Relaxed structures from a DFT study of InP (F-43m) with Sn on 6.25% of the In sites (1.2×10²¹ cm⁻³); periodic array of neutral dopants, at the undoped r2SCAN+rVV10 lattice

They can include metastable forms, forms that only their symmetry keeps from distorting, and reference structures, such as a clean host or a free molecule. Many lattices were held, and may come from another functional.

A doped cell (In15SnP16), relaxed in r2SCAN on the undoped crystal's lattice:
{"group": "I-43m", "cell": {"a": 11.771}, "sites": [["In", "6b", 0, 0, 0.5], ["In", "24g", 0.001, 0.251, 0.749], ["P", "8c", 0.127, 0.127, 0.127], ["P", "24g", 0.1247, 0.1247, 0.6249], ["Sn", "2a", 0, 0, 0]]}
